Relaxed structures: NbIr3

In NbIr3, every Ir atom was replaced by Ru or Rh. Each began in the structure of NbIr3, and the atoms and the lattice relaxed within its symmetry.

NbIr3 (P63/mmc), relaxed in BEEF-vdW (VASP):
{"group": "P6_3/mmc", "cell": {"a": 5.588, "c": 4.49}, "sites": [["Ir", "6h", 0.1643, 0.3286, 0.75], ["Nb", "2c", "1/3", "2/3", 0.25]]}

NbIr3 (P63/mmc), relaxed in rVV10 (VASP):
{"group": "P6_3/mmc", "cell": {"a": 5.646, "c": 4.537}, "sites": [["Ir", "6h", 0.1641, 0.3282, 0.75], ["Nb", "2c", "1/3", "2/3", 0.25]]}

NbIr3 (P63/mmc), relaxed in HSE06 (our DFT code):
{"group": "P6_3/mmc", "cell": {"a": 5.519, "c": 4.428}, "sites": [["Ir", "6h", 0.1639, 0.3277, 0.75], ["Nb", "2c", "1/3", "2/3", 0.25]]}

NbIr3 (P63/mmc), relaxed in HISS+SOC (our DFT code):
{"group": "P6_3/mmc", "cell": {"a": 5.5, "c": 4.415}, "sites": [["Ir", "6h", 0.1639, 0.3278, 0.75], ["Nb", "2c", "1/3", "2/3", 0.25]]}

NbIr3 (P63/mmc), relaxed in LDA (SIESTA):
{"group": "P6_3/mmc", "cell": {"a": 5.491, "c": 4.413}, "sites": [["Ir", "6h", 0.1644, 0.3287, 0.75], ["Nb", "2c", "1/3", "2/3", 0.25]]}

NbRu3 (P63/mmc), relaxed in rVV10 (VASP):
{"group": "P6_3/mmc", "cell": {"a": 5.634, "c": 4.435}, "sites": [["Nb", "2c", "1/3", "2/3", 0.25], ["Ru", "6h", 0.1655, 0.3309, 0.75]]}

NbRu3 (P63/mmc), relaxed in HISS+SOC (our DFT code):
{"group": "P6_3/mmc", "cell": {"a": 5.515, "c": 4.296}, "sites": [["Nb", "2c", "1/3", "2/3", 0.25], ["Ru", "6h", 0.1662, 0.3324, 0.75]]}

NbRh3 (P63/mmc), relaxed in r2SCAN (our DFT code):
{"group": "P6_3/mmc", "cell": {"a": 5.501, "c": 4.412}, "sites": [["Nb", "2c", "1/3", "2/3", 0.25], ["Rh", "6h", 0.1642, 0.3284, 0.75]]}

NbRh3 (P63/mmc), relaxed in PBEsol (our DFT code):
{"group": "P6_3/mmc", "cell": {"a": 5.47, "c": 4.39}, "sites": [["Nb", "2c", "1/3", "2/3", 0.25], ["Rh", "6h", 0.1642, 0.3283, 0.75]]}

NbRh3 (P63/mmc), relaxed in BEEF-vdW (VASP):
{"group": "P6_3/mmc", "cell": {"a": 5.56, "c": 4.455}, "sites": [["Nb", "2c", "1/3", "2/3", 0.25], ["Rh", "6h", 0.1646, 0.3292, 0.75]]}

NbRh3 (P63/mmc), relaxed in rVV10 (VASP):
{"group": "P6_3/mmc", "cell": {"a": 5.598, "c": 4.488}, "sites": [["Nb", "2c", "1/3", "2/3", 0.25], ["Rh", "6h", 0.1641, 0.3282, 0.75]]}

NbRh3 (P63/mmc), relaxed in HSE06 (our DFT code):
{"group": "P6_3/mmc", "cell": {"a": 5.475, "c": 4.379}, "sites": [["Nb", "2c", "1/3", "2/3", 0.25], ["Rh", "6h", 0.1639, 0.3278, 0.75]]}

NbRh3 (P63/mmc), relaxed in HISS+SOC (our DFT code):
{"group": "P6_3/mmc", "cell": {"a": 5.459, "c": 4.367}, "sites": [["Nb", "2c", "1/3", "2/3", 0.25], ["Rh", "6h", 0.1638, 0.3276, 0.75]]}

NbRh3 (P63/mmc), relaxed in LDA (SIESTA):
{"group": "P6_3/mmc", "cell": {"a": 5.447, "c": 4.368}, "sites": [["Nb", "2c", "1/3", "2/3", 0.25], ["Rh", "6h", 0.1641, 0.3282, 0.75]]}
